Relaxed structures: EuTe

In EuTe, every Eu atom was replaced by Sr, Yb or Pb. Each began in the structure of EuTe, and the atoms and the lattice relaxed within its symmetry.

YbTe (Fm-3m), relaxed in PBEsol (VASP):
{"group": "Fm-3m", "cell": {"a": 6.227}, "sites": [["Te", "4b", 0, 0, 0.5], ["Yb", "4a", 0, 0, 0]]}

YbTe (Fm-3m), held on the lattice of EuTe, relaxed in PBEsol (VASP):
{"group": "Fm-3m", "cell": {"a": 6.373}, "sites": [["Te", "4b", 0, 0, 0.5], ["Yb", "4a", 0, 0, 0]]}
